Relaxed structures: BeSe

The crystal structure of BeSe was changed from zinc blende to P63/mmc, C2/m or wurtzite. The composition was held, and the atoms and the lattice relaxed within each structure's symmetry.

BeSe (P63/mmc), unstable to distortion according to a learned potential, relaxed in r2SCAN+D3(BJ) (VASP):
{"group": "P6_3/mmc", "cell": {"a": 3.49, "c": 5.511}, "sites": [["Be", "2a", 0, 0, 0], ["Se", "2c", "1/3", "2/3", 0.25]]}

BeSe (P63/mmc), unstable to distortion according to a learned potential, relaxed in rev-vdW-DF2 (Quantum ESPRESSO):
{"group": "P6_3/mmc", "cell": {"a": 3.51, "c": 5.553}, "sites": [["Be", "2a", 0, 0, 0], ["Se", "2c", "1/3", "2/3", 0.25]]}
